Relaxed structures: Co3O4

Biaxial strain was applied to Co3O4 in the (001) plane. Positive strain is tensile. The atoms and the rest of the lattice relaxed, so that the only stress is the imposed one.

Co3O4 (Fd-3m), -1.5% biaxial strain in the (001) plane, spin-polarized, relaxed in PBE (VASP):
{"group": "I4_1/amd", "origin": 2, "cell": {"a": 5.638, "c": 8.225}, "sites": [["Co", "4a", 0, 0.25, 0.875], ["Co", "8d", 0, 0, 0.5], ["O", "16h", 0, 0.0217, 0.2655]]}

Co3O4 (Fd-3m), -3% biaxial strain in the (001) plane, spin-polarized, relaxed in PBE (VASP):
{"group": "I4_1/amd", "origin": 2, "cell": {"a": 5.552, "c": 8.357}, "sites": [["Co", "4a", 0, 0.25, 0.875], ["Co", "8d", 0, 0, 0.5], ["O", "16h", 0, 0.0178, 0.2684]]}

Co3O4 (Fd-3m), -4.5% biaxial strain in the (001) plane, spin-polarized, relaxed in PBE (VASP):
{"group": "I4_1/amd", "origin": 2, "cell": {"a": 5.466, "c": 8.491}, "sites": [["Co", "4a", 0, 0.25, 0.875], ["Co", "8d", 0, 0, 0.5], ["O", "16h", 0, 0.0138, 0.2712]]}

Co3O4 (Fd-3m), -4.5% biaxial strain in the (001) plane, other dimensions held, spin-polarized, relaxed in PBE (VASP):
{"group": "I4_1/amd", "origin": 2, "cell": {"a": 5.466, "c": 8.094}, "sites": [["Co", "4a", 0, 0.25, 0.875], ["Co", "8d", 0, 0, 0.5], ["O", "16h", 0, 0.0172, 0.2666]]}
